Crystal record: CsBaCl3 (P4/mbm)

CsBaCl3 was derived from CsSrCl3 (P4/mbm) by replacing Sr by Ba.

Structure relaxed by HSE06 in our DFT code. Relaxed separately: r2SCAN (our DFT code) and the machine-learned potential PET-OMat-S+D3(BJ).

Computing times, on virtual CPUs of a shared AMD EPYC server
Method | k-points | One run
HSE06 (our DFT code) | 4×4×5 | 62 s on 4 CPUs
HSE06 (VASP) | 2×2×3 | not given
r2SCAN (our DFT code) | 4×4×5 | 57 s on 1 CPU
rSCAN (GPAW) | 4×4×5 | not given
PET-OMat-S+D3(BJ) | n/a | under 1 s on 1 CPU
One run is the wall time to compute the 10-atom cell from scratch, at fixed geometry with those k-points, plus any analysis of its bands, orbitals and charges, which differs between methods. Semilocal runs correct the energies, forces and stresses of HSE06 (VASP) for a coarse k-mesh, and a single run's time leaves them out.

A machine-learned potential finds that this structure, once disturbed, distorts and gains at least 15 meV per atom.

The crystal is tetragonal (P4/mbm). Its primitive cell in JSON:
{"lattice_angstrom": [[8.1963, 0.0, 0.0], [0.0, 8.1963, 0.0], [0.0, 0.0, 6.0592]], "species": ["Cl", "Cl", "Cl", "Cl", "Cl", "Cl", "Ba", "Ba", "Cs", "Cs"], "fractional": [[0.0, 0.0, 0.5], [0.5, 0.5, 0.5], [0.1706, 0.6706, 0.0], [0.8294, 0.3294, 0.0], [0.3294, 0.1706, 0.0], [0.6706, 0.8294, 0.0], [0.0, 0.0, 0.0], [0.5, 0.5, 0.0], [0.0, 0.5, 0.5], [0.5, 0.0, 0.5]]}

Band gap (eV): HSE06 gives 6.21, r2SCAN gives 5.59
Formation energy (eV/atom): HSE06 gives −2.476, r2SCAN gives −2.623, PET-OMat-S+D3(BJ) gives −2.567
Volume per atom (Å³): HSE06 gives 40.71, r2SCAN gives 40.23, PET-OMat-S+D3(BJ) gives 40.02
Bulk modulus (GPa): PET-OMat-S+D3(BJ) gives 18

In HSE06 the gap is direct; the valence edge is mainly Cl p; the conduction edge is mainly Cl s and Cs s.

At 0 K, HSE06 finds a vibration that is very soft or unstable, though BEEF-vdW in the program VASP finds no imaginary vibration at the zone centre.